Computed properties of NbTiC (Pmmn)

This crystal was derived from ZrTiC (Pmmn) by replacing Zr by Nb.

Method
We optimised the atoms and lattice with plane-wave r2SCAN in our DFT code, keeping the symmetry. For comparison we relaxed it with PBEsol (our DFT code).

Computing times, on virtual CPUs of a shared AMD EPYC server
Method | k-points | One run
r2SCAN (our DFT code) | 11×9×6 | 39 s on 1 CPU
PBEsol (our DFT code) | 11×9×6 | 22 s on 1 CPU
SCAN+rVV10 (VASP) | 11×9×6 | not given
r2SCAN+rVV10 (VASP) | 11×9×6 | not given
HSE06 (our DFT code) | 9×7×5 | 61 s on 2 CPUs
One run is the wall time to compute the 6-atom cell from scratch, at fixed geometry with those k-points, plus any analysis of its bands, orbitals and charges, which differs between methods.

A machine-learned potential finds that this structure, once disturbed, distorts and gains at least 18 meV per atom. The formation energy's elemental references include diamond-cubic C. The plasma energy is the unscreened one, from the bands' slopes on the Fermi surface, which was sampled on a fine grid of its own, and not on the k-mesh. It is not the plasmon's energy, which is shifted by transitions between bands. Among metals that have been measured, Drude fits to optical data mostly come within 10% of such values for simple and noble metals. They are up to about 40% lower for transition metals and their compounds, and lower still for strongly correlated ones. The mean over directions is a root mean square. The product ρλ of resistivity and mean free path follows from the Fermi surface alone, which was sampled on a fine grid of its own, and not on the k-mesh. It assumes one mean free path λ for all electrons, and gives neither ρ nor λ by itself. The smaller it is, the less resistivity a thin film's or wire's surfaces add. As a guide to real films it is rough: among metals that have been measured, fits to resistivity against thickness match it for some, and are larger for most, at times tenfold. The mean over directions is a harmonic one.

Structure
The crystal is orthorhombic (Pmmn). Its primitive cell in JSON:
{"lattice_angstrom": [[3.0888, 0.0, 0.0], [0.0, 4.2534, 0.0], [0.0, 0.0, 6.1977]], "species": ["C", "C", "Ti", "Ti", "Nb", "Nb"], "fractional": [[0.0, 0.5, 0.6279], [0.5, 0.0, 0.3721], [0.0, 0.0, 0.6061], [0.5, 0.5, 0.3939], [0.0, 0.0, 0.1276], [0.5, 0.5, 0.8724]]}

Stability
At 0 K, PBEsol finds no imaginary vibration at the zone centre, though the machine-learned potential PET-MAD-S 1.6 finds it unstable against strain.

Properties
Method | Formation energy (eV/atom) | Volume per atom (Å³) | Drude plasma energy (mean over directions), in eV | Resistivity times mean free path, ρλ (mean over directions), in 10⁻¹⁶ Ω m²
r2SCAN | −0.653 | 13.57 | 4.25 | 11.3
PBEsol | −0.586 | 13.24 | 4.25 | 11.2

It has no band gap in r2SCAN, and the states at the Fermi level are mainly Nb d and Ti d. It has none in HSE06 either.